Computed properties of Sn2Mo2SSe7 (P3m1)

This crystal was modelled from Sn2Pt2SSe7 (P3m1; itself made from PtSe2 by substitution) by replacing Pt by Mo.

How was it computed?
The geometry is from rev-vdW-DF2 (VASP, 450 eV cutoff) under symmetry constraints. Single-point runs followed with r2SCAN+rVV10 (VASP).

Computing times, on virtual CPUs of a shared server
Method | k-points | One run
rev-vdW-DF2 (VASP) | 9×9×2 | 4.3 min on 8 CPUs
r2SCAN+rVV10 (VASP) | 9×9×2 | 23 min on 6 CPUs
HSEsol (VASP) | 5×5×1 | 5.9 min on 12 CPUs
One run is the wall time to compute the 12-atom cell from scratch, at fixed geometry with those k-points, plus any analysis of its bands, orbitals and charges, which differs between methods.

A machine-learned potential finds that this structure, once disturbed, distorts and gains at least 84 meV per atom. The density of states is a broadened average over interpolated bands, and can be 20% or more from the value at the Fermi level itself. The formation energy's elemental references include the S8 molecule.

Where are the atoms?
data_Sn2Mo2SSe7
_symmetry_space_group_name_H-M 'P3m1'
_symmetry_Int_Tables_number 156
_cell_length_a 3.613
_cell_length_b 3.613
_cell_length_c 24.2
_cell_angle_alpha 90
_cell_angle_beta 90
_cell_angle_gamma 120
loop_
_atom_site_label
_atom_site_fract_x
_atom_site_fract_y
_atom_site_fract_z
S1 0.6667 0.3333 0.1832
Se1 0.3333 0.6667 0.8273
Se2 0.6667 0.3333 0.9448
Se3 0.3333 0.6667 0.5612
Se4 0.6667 0.3333 0.6882
Se5 0.3333 0.6667 0.3035
Se6 0.6667 0.3333 0.4221
Se7 0.3333 0.6667 0.073
Sn1 0 0 0.7576
Sn2 0 0 0.4917
Mo1 0 0 0.0089
Mo2 0 0 0.2383

What does the calculation predict?
Method | Formation energy (eV/atom) | Volume per atom (Å³) | Density of states within 0.4 eV of E_F (states/eV per atom)
rev-vdW-DF2 | −0.313 | 22.79 | 0.47
r2SCAN+rVV10 | n/a | n/a | 0.40

It has no band gap in rev-vdW-DF2, and the states at the Fermi level are mainly Mo d and Se p.